Computed properties of Sn6Ge2Te3Se5 (I4/mmm)

Sn6Ge2Te3Se5 was modelled from Sn3GeTe4 (P4/mmm) by replacing 62.5% of the Te by Se in an ordered pattern.

VASP relaxed the cell in r2SCAN, with PBE PAW potentials (Ge_d, Se, Sn_d, Te), a 500 eV cutoff, Gaussian smearing of 0.02 eV. A copy was also relaxed with PBEsol (GPAW), the machine-learned potential PET-OMAD-S and SG4 (VASP).

Computing times, on virtual CPUs of a shared Intel Xeon server
Method | k-points | One run
r2SCAN (VASP) | 4×4×4 | not given
r2SCAN (GPAW) | 4×4×4 | 28 min on 8 CPUs
PBEsol (GPAW) | 4×4×4 | 4.7 min on 8 CPUs
SG4 (VASP) | 4×4×4 | not given
r2SCAN+SOC (VASP) | 4×4×4 | not given
B3LYP (VASP) | 2×2×2 | not given
HSE06 (VASP) | 2×2×2 | not given
PET-OMAD-S | n/a | under 1 s on 1 CPU
One run is the wall time to compute the 16-atom cell from scratch, at fixed geometry with those k-points, plus any analysis of its bands, orbitals and charges, which differs between methods.

A machine-learned potential finds that this structure, once disturbed, distorts and gains at least 21 meV per atom. SG4 is a GGA for solids, built on the semiclassical atom's expansion to fourth order.

Method | Formation energy (eV/atom) | Volume per atom (Å³) | Bulk modulus (GPa)
r2SCAN | −0.252 | 27.82 | n/a
PBEsol | −0.300 | 26.70 | n/a
PET-OMAD-S | −0.308 | 26.88 | 47
SG4 | −0.319 | 26.44 | n/a

It has no band gap in r2SCAN.

At 0 K, PET-OMAD-S finds it unstable, with imaginary vibration at the zone centre (down to 88i cm⁻¹).

data_Sn6Ge2Te3Se5
_symmetry_space_group_name_H-M 'I4/mmm'
_symmetry_Int_Tables_number 139
_cell_length_a 6.057
_cell_length_b 6.057
_cell_length_c 24.269
_cell_angle_alpha 90
_cell_angle_beta 90
_cell_angle_gamma 90
loop_
_atom_site_label
_atom_site_fract_x
_atom_site_fract_y
_atom_site_fract_z
Ge1 0 0.5 0.25
Sn1 0 0.5 0
Sn2 0 0 0.122
Sn3 0 0 0.3722
Se1 0 0 0
Te1 0 0 0.5
Te2 0 0 0.2478
Se2 0 0.5 0.1285

Ge has 2 Se at 2.95 and 4 Te at 3.03 Å.